Relaxed structures: SiC

In SiC, one Si atom in 20 (site 2 of 5) was replaced by P, Ga or Sb. All runs used one cell of 40 atoms, in which the atoms and the lattice relaxed.

P substituting for Si (site 2 of 5) in SiC (P3m1), 1 in 20, relaxed in PBEsol (VASP):
{"group": "P3m1", "cell": {"a": 6.155, "c": 12.559}, "sites": [["C", "1a", 0, 0, 0.5497], ["C", "1a", 0, 0, 0.9451], ["C", "1b", "1/3", "2/3", 0.3496], ["C", "1c", "2/3", "1/3", 0.1509], ["C", "1c", "2/3", "1/3", 0.7499], ["C", "3d", 0.0004, 0.5002, 0.5506], ["C", "3d", 0.1627, 0.3254, 0.7512], ["C", "3d", 0.1659, 0.3318, 0.1495], ["C", "3d", 0.3333, 0.1666, 0.3504], ["C", "3d", 0.5003, 0.0006, 0.9507], ["P", "1a", 0, 0, 0.7999], ["Si", "1a", 0, 0, 0.3987], ["Si", "1b", "1/3", "2/3", 0.1993], ["Si", "1c", "2/3", "1/3", 0.0022], ["Si", "1c", "2/3", "1/3", 0.5985], ["Si", "3d", 0.0001, 0.5001, 0.3991], ["Si", "3d", 0.1662, 0.3325, 0.5978], ["Si", "3d", 0.1677, 0.3354, 0.0007], ["Si", "3d", 0.3333, 0.1667, 0.2006], ["Si", "3d", 0.5016, 0.0033, 0.8016]]}

Ga substituting for Si (site 2 of 5) in SiC (P3m1), 1 in 20, relaxed in PBEsol (VASP):
{"group": "P3m1", "cell": {"a": 6.17, "c": 12.675}, "sites": [["C", "1a", 0, 0, 0.5492], ["C", "1a", 0, 0, 0.9592], ["C", "1b", "1/3", "2/3", 0.3507], ["C", "1c", "2/3", "1/3", 0.1498], ["C", "1c", "2/3", "1/3", 0.7494], ["C", "3d", 0.0004, 0.5002, 0.9504], ["C", "3d", 0.1677, 0.3354, 0.1514], ["C", "3d", 0.1739, 0.3478, 0.7462], ["C", "3d", 0.3333, 0.1667, 0.3493], ["C", "3d", 0.5006, 0.0013, 0.5478], ["Ga", "1a", 0, 0, 0.8038], ["Si", "1a", 0, 0, 0.3993], ["Si", "1b", "1/3", "2/3", 0.2018], ["Si", "1c", "2/3", "1/3", 0.0002], ["Si", "1c", "2/3", "1/3", 0.5991], ["Si", "3d", 0.0009, 0.5004, 0.8006], ["Si", "3d", 0.1667, 0.3334, 0.0022], ["Si", "3d", 0.1678, 0.3356, 0.5988], ["Si", "3d", 0.3333, 0.1666, 0.2], ["Si", "3d", 0.5003, 0.0006, 0.3991]]}
